Relaxed structures: RhAl6Ge2

One point defect at a time was put into RhAl6Ge2: Al vacancy (11-fold site); Ge vacancy; Rh-on-Ge antisite. The perfect cell has 54 atoms. Its lattice was held, and the atoms relaxed.

RhAl6Ge2 (P31m), relaxed in r2SCAN:
{"group": "P31m", "cell": {"a": 6.716, "c": 3.775}, "sites": [["Al", "3c", 0, 0.2515, 0.4997], ["Al", "3c", 0, 0.6209, 0.0001], ["Ge", "2b", "1/3", "2/3", 0.5004], ["Rh", "1a", 0, 0, 0.9998]]}

RhAl6Ge2 (P31m), relaxed in PBEsol:
{"group": "P31m", "cell": {"a": 6.718, "c": 3.755}, "sites": [["Al", "3c", 0, 0.2514, 0.4997], ["Al", "3c", 0, 0.6189, 0], ["Ge", "2b", "1/3", "2/3", 0.5004], ["Rh", "1a", 0, 0, 0.9998]]}

A neutral Al vacancy (11-fold site) in RhAl6Ge2 (P31m), 54-atom cell, relaxed in r2SCAN:
53
Lattice="6.7159 0 7.5491 -3.3579 5.8161 7.5491 -3.3579 -5.8161 7.5491" pbc="T T T"
Rh 0.004 -0.007 3.72
Al -0.847 1.466 5.626
Al -0.823 -1.406 5.66
Al 1.629 0.009 5.66
Al -2.192 -3.54 7.518
Al 4.161 0.129 7.518
Al -2.098 3.633 7.541
Al 1.241 -2.15 7.586
Al -2.544 -0.058 7.596
Rh -0.025 0.043 7.6
Al 1.322 2.174 7.596
Ge -0.018 -3.841 9.424
Ge 3.335 -1.904 9.424
Ge -3.355 1.92 9.41
Ge 0.015 3.866 9.41
Ge -3.313 -1.925 9.484
Al -0.808 -1.412 9.538
Al 1.627 -0.007 9.538
Ge 3.323 1.906 9.484
Al -0.836 1.447 9.612
Al -2.023 -3.66 11.316
Al 4.181 -0.078 11.316
Al -2.089 3.617 11.301
Al 1.278 -2.214 11.431
Al -2.512 -0.193 11.412
Al 1.423 2.078 11.412
Rh 0.024 -0.041 11.52
Al 2.522 -4.368 13.094
Ge -0.019 -3.948 13.133
Ge 3.429 -1.958 13.133
Al -0.917 1.589 13.147
Al -5.049 -0.007 13.186
Ge -3.421 1.981 13.21
Ge -0.005 3.953 13.21
Al 2.53 4.37 13.186
Ge -3.357 -1.947 13.258
Ge 3.364 1.934 13.258
Al -0.798 -1.56 13.457
Al 1.75 -0.089 13.457
Rh -0.111 0.193 15.029
Rh 3.332 -5.771 15.071
Al -2.61 0.126 15.072
Al 1.195 2.323 15.072
Al -0.781 -1.469 16.745
Al 1.663 -0.058 16.745
Al -5.018 0.012 16.919
Al 2.499 4.351 16.919
Al 2.5 -4.33 16.998
Al -0.864 1.496 17.014
Al 1.27 -2.2 18.775
Al -2.506 -0.14 18.797
Rh 0.021 -0.037 18.786
Al 1.374 2.101 18.797

A neutral Al vacancy (11-fold site) in RhAl6Ge2 (P31m), 54-atom cell, relaxed in PBEsol:
53
Lattice="6.7178 0 7.5106 -3.3589 5.8178 7.5106 -3.3589 -5.8178 7.5106" pbc="T T T"
Rh 0.002 -0.003 3.703
Al -0.834 -1.419 5.615
Al 1.646 0.013 5.615
Al -0.848 1.469 5.594
Al -2.161 -3.547 7.491
Al 1.255 -2.173 7.526
Al -2.552 -0.046 7.534
Rh -0.019 0.033 7.536
Al 4.152 0.097 7.491
Al 1.315 2.187 7.534
Al -2.079 3.601 7.512
Ge -0.021 -3.845 9.374
Ge -3.324 -1.931 9.415
Ge 3.34 -1.904 9.374
Ge -3.359 1.906 9.375
Ge 3.334 1.914 9.415
Ge 0.029 3.862 9.375
Al -0.82 -1.421 9.459
Al 1.64 0 9.459
Al -0.835 1.446 9.51
Al -2.082 3.605 11.248
Al -2.041 -3.621 11.26
Al 1.282 -2.221 11.341
Al -2.536 -0.135 11.324
Al 4.156 -0.043 11.26
Al 1.384 2.129 11.324
Rh 0.021 -0.036 11.407
Al 2.523 -4.371 13.068
Ge -0.008 -3.931 13.086
Ge 3.409 -1.959 13.086
Al -5.046 -0.01 13.131
Al -0.897 1.554 13.089
Ge -3.407 1.971 13.144
Ge -0.003 3.936 13.144
Al 2.532 4.364 13.131
Ge -3.343 -1.944 13.183
Ge 3.355 1.923 13.183
Al -0.783 -1.53 13.359
Al 1.716 -0.087 13.359
Rh 3.346 -5.795 15.012
Al -2.612 0.096 15.009
Rh -0.107 0.185 14.989
Al 1.223 2.31 15.009
Al -0.776 -1.476 16.701
Al 1.666 -0.066 16.701
Al 2.499 -4.329 16.901
Al -5.012 0.004 16.852
Al -0.868 1.503 16.948
Al 2.503 4.342 16.852
Al 1.281 -2.218 18.714
Al -2.529 -0.095 18.728
Rh 0.02 -0.035 18.714
Al 1.347 2.143 18.728

A neutral Ge vacancy in RhAl6Ge2 (P31m), 54-atom cell, relaxed in r2SCAN:
{"group": "R3", "cell": {"a": 11.632, "c": 22.647}, "sites": [["Al", "9b", 0.0725, 0.2463, 0.2494], ["Al", "9b", 0.0778, 0.5025, 0.2497], ["Al", "9b", 0.0782, 0.5011, 0.4131], ["Al", "9b", 0.0788, 0.4963, 0.0846], ["Al", "9b", 0.082, 0.2511, 0.0856], ["Al", "9b", 0.0917, 0.2325, 0.9174], ["Al", "9b", 0.1732, 0.0965, 0.8362], ["Al", "9b", 0.176, 0.1013, 0.9972], ["Al", "9b", 0.1961, 0.7471, 0.835], ["Al", "9b", 0.2029, 0.7487, 0], ["Al", "9b", 0.2065, 0.1206, 0.5007], ["Al", "9b", 0.2067, 0.7547, 0.3314], ["Ge", "3a", 0, 0, 0.0904], ["Ge", "3a", 0, 0, 0.2502], ["Ge", "3a", 0, 0, 0.4143], ["Ge", "3a", 0, 0, 0.5842], ["Ge", "3a", 0, 0, 0.7434], ["Ge", "9b", 0.0008, 0.6559, 0.9167], ["Ge", "9b", 0.0036, 0.6676, 0.0835], ["Rh", "9b", 0.0001, 0.3278, 0.9986], ["Rh", "9b", 0.0018, 0.3277, 0.8346]]}

A neutral Ge vacancy in RhAl6Ge2 (P31m), 54-atom cell, relaxed in PBEsol:
{"group": "R3", "cell": {"a": 11.636, "c": 22.532}, "sites": [["Al", "9b", 0.0752, 0.2477, 0.2495], ["Al", "9b", 0.0801, 0.5036, 0.25], ["Al", "9b", 0.0805, 0.5001, 0.4143], ["Al", "9b", 0.0805, 0.497, 0.0833], ["Al", "9b", 0.0814, 0.2503, 0.0856], ["Al", "9b", 0.083, 0.2244, 0.9169], ["Al", "9b", 0.191, 0.1183, 0.9988], ["Al", "9b", 0.1912, 0.1175, 0.8347], ["Al", "9b", 0.1991, 0.7475, 0.8353], ["Al", "9b", 0.2024, 0.7482, 0.999], ["Al", "9b", 0.2052, 0.1212, 0.5005], ["Al", "9b", 0.2076, 0.7516, 0.3321], ["Ge", "3a", 0, 0, 0.0866], ["Ge", "3a", 0, 0, 0.2497], ["Ge", "3a", 0, 0, 0.4144], ["Ge", "3a", 0, 0, 0.5842], ["Ge", "3a", 0, 0, 0.7479], ["Ge", "9b", 0.0017, 0.6672, 0.0836], ["Ge", "9b", 0.0019, 0.66, 0.9167], ["Rh", "9b", 0.0056, 0.3386, 0.6651], ["Rh", "9b", 0.0062, 0.3392, 0.5014]]}

A neutral Rh-on-Ge antisite in RhAl6Ge2 (P31m), 54-atom cell, relaxed in r2SCAN:
{"group": "R3", "cell": {"a": 11.632, "c": 22.647}, "sites": [["Al", "9b", 0.0758, 0.2488, 0.2498], ["Al", "9b", 0.0779, 0.4997, 0.2495], ["Al", "9b", 0.0805, 0.5026, 0.414], ["Al", "9b", 0.0807, 0.5004, 0.0851], ["Al", "9b", 0.0839, 0.2494, 0.0844], ["Al", "9b", 0.0883, 0.5103, 0.5841], ["Al", "9b", 0.1754, 0.0939, 0.8364], ["Al", "9b", 0.1782, 0.0989, 0.997], ["Al", "9b", 0.1987, 0.747, 0.835], ["Al", "9b", 0.2051, 0.7489, 0], ["Al", "9b", 0.2069, 0.7522, 0.3314], ["Al", "9b", 0.2084, 0.7507, 0.1668], ["Ge", "3a", 0, 0, 0.0924], ["Ge", "3a", 0, 0, 0.2512], ["Ge", "3a", 0, 0, 0.415], ["Ge", "3a", 0, 0, 0.5822], ["Ge", "3a", 0, 0, 0.7422], ["Ge", "9b", 0.0006, 0.658, 0.917], ["Ge", "9b", 0.0014, 0.6676, 0.0827], ["Rh", "3a", 0, 0, 0.9174], ["Rh", "9b", 0, 0.3314, 0.0006], ["Rh", "9b", 0.0016, 0.3372, 0.4993]]}

A neutral Rh-on-Ge antisite in RhAl6Ge2 (P31m), 54-atom cell, relaxed in PBEsol:
{"group": "R3", "cell": {"a": 11.636, "c": 22.532}, "sites": [["Al", "9b", 0.0782, 0.2491, 0.2498], ["Al", "9b", 0.0798, 0.5003, 0.2497], ["Al", "9b", 0.0806, 0.5007, 0.0849], ["Al", "9b", 0.0816, 0.5017, 0.4147], ["Al", "9b", 0.0832, 0.2493, 0.084], ["Al", "9b", 0.0865, 0.2439, 0.9173], ["Al", "9b", 0.181, 0.1027, 0.8375], ["Al", "9b", 0.1831, 0.1058, 0.9965], ["Al", "9b", 0.1998, 0.7466, 0.8348], ["Al", "9b", 0.2045, 0.7479, 0.9998], ["Al", "9b", 0.2064, 0.7493, 0.3319], ["Al", "9b", 0.2075, 0.1257, 0.4997], ["Ge", "3a", 0, 0, 0.091], ["Ge", "3a", 0, 0, 0.2512], ["Ge", "3a", 0, 0, 0.4145], ["Ge", "3a", 0, 0, 0.582], ["Ge", "3a", 0, 0, 0.7441], ["Ge", "9b", 0.0001, 0.6678, 0.0826], ["Ge", "9b", 0.0002, 0.6605, 0.9167], ["Rh", "3a", 0, 0, 0.9176], ["Rh", "9b", 0.001, 0.3342, 0.667], ["Rh", "9b", 0.0013, 0.3319, 0.8331]]}
